Relaxed structures: La2O2S

Biaxial strain was applied to La2O2S in the (10-10) plane. Positive strain is tensile. The atoms and the rest of the lattice relaxed, so that the only stress is the imposed one.

La2O2S (P-3m1), -1.2% biaxial strain in the (10-10) plane, relaxed in PBEsol (VASP):
{"group": "C2/m", "cell": {"a": 7.031, "b": 3.967, "c": 6.789, "beta": 90.12}, "sites": [["La", "4i", 0.1667, 0.5, 0.2212], ["O", "4i", 0.1648, 0.5, 0.8706], ["S", "2c", 0, 0, 0.5]]}

La2O2S (P-3m1), -1.2% biaxial strain in the (10-10) plane, relaxed in PBE (CP2K):
{"group": "C2/m", "cell": {"a": 7.143, "b": 4.033, "c": 6.893, "beta": 90.04}, "sites": [["La", "4i", 0.1666, 0.5, 0.2211], ["O", "4i", 0.165, 0.5, 0.8707], ["S", "2c", 0, 0, 0.5]]}

La2O2S (P-3m1), +1.2% biaxial strain in the (10-10) plane, relaxed in PBEsol (VASP):
{"group": "C2/m", "cell": {"a": 6.881, "b": 4.064, "c": 6.954, "beta": 90.08}, "sites": [["La", "4i", 0.1667, 0.5, 0.7805], ["O", "4i", 0.1686, 0.5, 0.1276], ["S", "2c", 0, 0, 0.5]]}

La2O2S (P-3m1), +1.2% biaxial strain in the (10-10) plane, relaxed in PBE (CP2K):
{"group": "C2/m", "cell": {"a": 6.997, "b": 4.131, "c": 7.06, "beta": 90.0}, "sites": [["La", "4i", 0.1668, 0.5, 0.7805], ["O", "4i", 0.1684, 0.5, 0.1276], ["S", "2c", 0, 0, 0.5]]}

La2O2S (P-3m1), +2.4% biaxial strain in the (10-10) plane, relaxed in PBEsol (VASP):
{"group": "C2/m", "cell": {"a": 6.809, "b": 4.112, "c": 7.036, "beta": 90.12}, "sites": [["La", "4i", 0.1669, 0.5, 0.7814], ["O", "4i", 0.1704, 0.5, 0.1268], ["S", "2c", 0, 0, 0.5]]}

La2O2S (P-3m1), +2.4% biaxial strain in the (10-10) plane, relaxed in PBE (CP2K):
{"group": "C2/m", "cell": {"a": 6.927, "b": 4.18, "c": 7.144, "beta": 90.05}, "sites": [["La", "4i", 0.167, 0.5, 0.2187], ["O", "4i", 0.1701, 0.5, 0.873], ["S", "2c", 0, 0, 0.5]]}

La2O2S (P-3m1), +2.4% biaxial strain in the (10-10) plane, other dimensions held, relaxed in PBEsol (VASP):
{"group": "C2/m", "cell": {"a": 6.955, "b": 4.112, "c": 7.036, "beta": 90.0}, "sites": [["La", "4i", 0.1668, 0.5, 0.2177], ["O", "4i", 0.1683, 0.5, 0.8737], ["S", "2c", 0, 0, 0.5]]}

La2O2S (P-3m1), +2.4% biaxial strain in the (10-10) plane, other dimensions held, relaxed in PBE (CP2K):
{"group": "C2/m", "cell": {"a": 7.07, "b": 4.18, "c": 7.144, "beta": 90.0}, "sites": [["La", "4i", 0.1668, 0.5, 0.2177], ["O", "4i", 0.1681, 0.5, 0.8736], ["S", "2c", 0, 0, 0.5]]}
